Relaxed structures: ZrTi2TaSi8

The amount of Sb in ZrTi2TaSi8 was varied, by putting it in place of one Si atom (site 4 of 8) in cells of 48, 24 and 12 atoms. In each cell the atoms and the lattice relaxed.

ZrTi2TaSi8 (Pmm2), relaxed in PBEsol (VASP):
{"group": "Pmm2", "cell": {"a": 3.563, "b": 3.599, "c": 13.738}, "sites": [["Si", "1a", 0, 0, 0.241], ["Si", "1a", 0, 0, 0.5519], ["Si", "1b", 0, 0.5, 0.4362], ["Si", "1b", 0, 0.5, 0.7621], ["Si", "1c", 0.5, 0, 0.0602], ["Si", "1c", 0.5, 0, 0.7618], ["Si", "1d", 0.5, 0.5, 0.2421], ["Si", "1d", 0.5, 0.5, 0.9435], ["Ta", "1c", 0.5, 0, 0.3875], ["Ti", "1a", 0, 0, 0.905], ["Ti", "1b", 0, 0.5, 0.102], ["Zr", "1d", 0.5, 0.5, 0.6066]]}

ZrTi2TaSi8 (Pmm2), relaxed in SCAN (VASP):
{"group": "Pmm2", "cell": {"a": 3.569, "b": 3.592, "c": 13.891}, "sites": [["Si", "1a", 0, 0, 0.2422], ["Si", "1a", 0, 0, 0.5486], ["Si", "1b", 0, 0.5, 0.4347], ["Si", "1b", 0, 0.5, 0.7618], ["Si", "1c", 0.5, 0, 0.0597], ["Si", "1c", 0.5, 0, 0.7625], ["Si", "1d", 0.5, 0.5, 0.2429], ["Si", "1d", 0.5, 0.5, 0.9452], ["Ta", "1c", 0.5, 0, 0.3863], ["Ti", "1a", 0, 0, 0.9051], ["Ti", "1b", 0, 0.5, 0.1037], ["Zr", "1d", 0.5, 0.5, 0.6073]]}

Sb substituting for Si (site 4 of 8) in ZrTi2TaSi8 (Pmm2), 3.12% Sb, relaxed in r2SCAN (VASP):
{"group": "Fmm2", "cell": {"a": 7.237, "b": 14.358, "c": 28.1}, "sites": [["Sb", "4a", 0, 0, 0.2534], ["Si", "4a", 0, 0, 0.4031], ["Si", "4a", 0, 0, 0.7538], ["Si", "4a", 0, 0, 0.9036], ["Si", "8b", 0.25, 0.25, 0.3469], ["Si", "8b", 0.25, 0.25, 0.494], ["Si", "8c", 0, 0.1242, 0.1552], ["Si", "8c", 0, 0.1251, 0.9939], ["Si", "8c", 0, 0.1251, 0.494], ["Si", "8c", 0, 0.1267, 0.6553], ["Si", "8c", 0, 0.2451, 0.2536], ["Si", "8c", 0, 0.2496, 0.9028], ["Si", "8d", 0.2488, 0, 0.8479], ["Si", "8d", 0.2498, 0, 0.994], ["Si", "16e", 0.2344, 0.1305, 0.7538], ["Si", "16e", 0.2497, 0.1248, 0.5998], ["Ta", "8b", 0.25, 0.25, 0.1821], ["Ta", "8d", 0.2386, 0, 0.6806], ["Ti", "8c", 0, 0.1254, 0.8235], ["Ti", "8c", 0, 0.1277, 0.3246], ["Ti", "16e", 0.2499, 0.1252, 0.4232], ["Zr", "4a", 0, 0, 0.0704], ["Zr", "4a", 0, 0, 0.5704], ["Zr", "8c", 0, 0.2497, 0.0708]]}

Sb substituting for Si (site 4 of 8) in ZrTi2TaSi8 (Pmm2), 3.12% Sb, relaxed in PBEsol (VASP):
{"group": "Fmm2", "cell": {"a": 7.24, "b": 14.323, "c": 27.597}, "sites": [["Sb", "4a", 0, 0, 0.2472], ["Si", "4a", 0, 0, 0.0957], ["Si", "4a", 0, 0, 0.5952], ["Si", "4a", 0, 0, 0.7456], ["Si", "8b", 0.25, 0.25, 0.0057], ["Si", "8b", 0.25, 0.25, 0.154], ["Si", "8c", 0, 0.1234, 0.3442], ["Si", "8c", 0, 0.125, 0.506], ["Si", "8c", 0, 0.1251, 0.006], ["Si", "8c", 0, 0.1274, 0.8445], ["Si", "8c", 0, 0.2446, 0.2464], ["Si", "8c", 0, 0.2497, 0.596], ["Si", "8d", 0.2488, 0, 0.6529], ["Si", "8d", 0.2498, 0, 0.5057], ["Si", "16e", 0.2339, 0.1304, 0.746], ["Si", "16e", 0.2497, 0.1248, 0.9017], ["Ta", "8b", 0.25, 0.25, 0.319], ["Ta", "8d", 0.2356, 0, 0.8203], ["Ti", "8c", 0, 0.1256, 0.6756], ["Ti", "8c", 0, 0.1274, 0.1749], ["Ti", "16e", 0.2499, 0.1252, 0.077], ["Zr", "4a", 0, 0, 0.4287], ["Zr", "4a", 0, 0, 0.929], ["Zr", "8c", 0, 0.2496, 0.4286]]}

Sb substituting for Si (site 4 of 8) in ZrTi2TaSi8 (Pmm2), 6.25% Sb, relaxed in r2SCAN (VASP):
24
Lattice="-3.6157 3.651 0 -3.6157 -3.651 0 3.6157 0 14.0584" pbc="T T T"
Si -5.424 0.002 0.735
Si -1.808 -0.002 0.735
Ti -3.668 -1.825 1.418
Ti -3.563 1.825 1.418
Sb -1.808 -1.825 3.434
Si -3.616 0 3.419
Si 0 0 3.419
Si -1.808 1.825 3.408
Ta -5.424 -0.113 5.477
Ta -1.808 0.113 5.477
Si -3.567 -1.825 6.212
Si -3.665 1.825 6.212
Si -3.616 0 7.754
Si 0 0 7.754
Zr -1.808 -1.825 8.584
Zr -1.808 1.825 8.55
Si 0.006 -1.825 10.712
Si -1.808 -0.001 10.707
Si 1.808 0.001 10.707
Si -0.006 1.825 10.712
Ti -3.616 0 12.69
Ti 0 0 12.69
Si -1.808 -1.825 13.23
Si -1.808 1.825 13.248

Sb substituting for Si (site 4 of 8) in ZrTi2TaSi8 (Pmm2), 6.25% Sb, relaxed in PBEsol (VASP):
24
Lattice="-3.6037 3.6585 0 -3.6037 -3.6585 0 3.6037 0 13.7902" pbc="T T T"
Si -5.406 0.003 0.746
Si -1.802 -0.003 0.746
Ti -3.648 -1.829 1.37
Ti -3.559 1.829 1.37
Si -3.604 0 3.344
Si 0 0 3.344
Si -1.802 1.829 3.324
Sb -1.802 -1.829 3.4
Ta -5.406 -0.151 5.4
Ta -1.802 0.151 5.4
Si -3.521 -1.829 6.079
Si -3.686 1.829 6.079
Si -3.604 0 7.644
Si 0 0 7.644
Zr -1.802 -1.829 8.392
Zr -1.802 1.829 8.372
Si 0.007 -1.829 10.508
Si -1.802 -0.003 10.494
Si 1.802 0.003 10.494
Si -0.007 1.829 10.508
Ti -3.604 0 12.457
Ti 0 0 12.457
Si -1.802 -1.829 12.948
Si -1.802 1.829 12.96

Sb substituting for Si (site 4 of 8) in ZrTi2TaSi8 (Pmm2), 12.5% Sb, relaxed in r2SCAN (VASP):
12
Lattice="3.6758 0 0 0 3.6948 0 0 0 14.108" pbc="T T T"
Si 1.838 0 0.665
Ti 0 1.847 1.36
Sb 1.838 1.847 3.425
Si 0 0 3.48
Ta 1.838 0 5.587
Si 0 1.847 6.294
Si 0 0 7.835
Zr 1.838 1.847 8.603
Si 1.838 0 10.73
Si 0 1.847 10.736
Ti 0 0 12.701
Si 1.838 1.847 13.233

Sb substituting for Si (site 4 of 8) in ZrTi2TaSi8 (Pmm2), 12.5% Sb, relaxed in PBEsol (VASP):
12
Lattice="3.6674 0 0 0 3.6983 0 0 0 13.8353" pbc="T T T"
Si 1.834 0 0.674
Ti 0 1.849 1.316
Si 0 0 3.399
Sb 1.834 1.849 3.357
Ta 1.834 0 5.502
Si 0 1.849 6.159
Si 0 0 7.729
Zr 1.834 1.849 8.418
Si 1.834 0 10.52
Si 0 1.849 10.531
Ti 0 0 12.468
Si 1.834 1.849 12.94

Sb substituting for Si (site 4 of 8) in ZrTi2TaSi8 (Pmm2), 12.5% Sb, relaxed in SCAN (VASP):
12
Lattice="3.6767 0 0 0 3.6851 0 0 0 14.0079" pbc="T T T"
Si 1.838 0 0.684
Ti 0 1.843 1.35
Sb 1.838 1.843 3.397
Si 0 0 3.461
Ta 1.838 0 5.539
Si 0 1.843 6.219
Si 0 0 7.789
Zr 1.838 1.843 8.535
Si 1.838 0 10.659
Si 0 1.843 10.66
Ti 0 0 12.623
Si 1.838 1.843 13.131
